Relaxed structures: InGaPAs

In InGaPAs, every In atom was replaced by Sb, Au or Tl. Each began in the structure of InGaPAs, and the atoms and the lattice relaxed within its symmetry.

InGaPAs (Pmm2), relaxed in PBE (GPAW):
{"group": "Pmm2", "cell": {"a": 4.12, "b": 4.142, "c": 5.886}, "sites": [["As", "1d", 0.5, 0.5, 0.981], ["Ga", "1c", 0.5, 0, 0.7423], ["In", "1b", 0, 0.5, 0.2592], ["P", "1a", 0, 0, 0.5175]]}

InGaPAs (Pmm2), relaxed in LDA (CP2K):
{"group": "Pmm2", "cell": {"a": 4.023, "b": 4.049, "c": 5.765}, "sites": [["As", "1d", 0.5, 0.5, 0.9791], ["Ga", "1c", 0.5, 0, 0.7421], ["In", "1b", 0, 0.5, 0.259], ["P", "1a", 0, 0, 0.5198]]}

SbGaPAs (Pmm2), unstable to distortion according to a learned potential, relaxed in PBE (GPAW):
{"group": "Pmm2", "cell": {"a": 4.005, "b": 4.287, "c": 6.375}, "sites": [["As", "1d", 0.5, 0.5, 0.9588], ["Ga", "1c", 0.5, 0, 0.7405], ["P", "1a", 0, 0, 0.5296], ["Sb", "1b", 0, 0.5, 0.2712]]}

AuGaPAs (Pmm2), relaxed in PBE (GPAW):
{"group": "Pmm2", "cell": {"a": 3.841, "b": 3.947, "c": 6.046}, "sites": [["As", "1d", 0.5, 0.5, 0.9877], ["Au", "1b", 0, 0.5, 0.2694], ["Ga", "1c", 0.5, 0, 0.7378], ["P", "1a", 0, 0, 0.505]]}

TlGaPAs (Pmm2), relaxed in PBE (GPAW):
{"group": "Pmm2", "cell": {"a": 4.156, "b": 4.189, "c": 5.987}, "sites": [["As", "1d", 0.5, 0.5, 0.9742], ["Ga", "1c", 0.5, 0, 0.7422], ["P", "1a", 0, 0, 0.524], ["Tl", "1b", 0, 0.5, 0.2596]]}

TlGaPAs (Pmm2), relaxed in LDA (CP2K):
{"group": "Pmm2", "cell": {"a": 4.055, "b": 4.092, "c": 5.851}, "sites": [["As", "1d", 0.5, 0.5, 0.9724], ["Ga", "1c", 0.5, 0, 0.7421], ["P", "1a", 0, 0, 0.526], ["Tl", "1b", 0, 0.5, 0.2594]]}

TlGaPAs (Pmm2), held on the lattice of InGaPAs, relaxed in PBEsol (VASP):
{"group": "Pmm2", "cell": {"a": 4.052, "b": 4.079, "c": 5.796}, "sites": [["As", "1d", 0.5, 0.5, 0.9723], ["Ga", "1c", 0.5, 0, 0.7416], ["P", "1a", 0, 0, 0.5263], ["Tl", "1b", 0, 0.5, 0.2599]]}

TlGaPAs (Pmm2), held on the lattice of InGaPAs, relaxed in PBE (GPAW):
{"group": "Pmm2", "cell": {"a": 4.122, "b": 4.144, "c": 5.883}, "sites": [["As", "1d", 0.5, 0.5, 0.9742], ["Ga", "1c", 0.5, 0, 0.742], ["P", "1a", 0, 0, 0.5242], ["Tl", "1b", 0, 0.5, 0.2596]]}
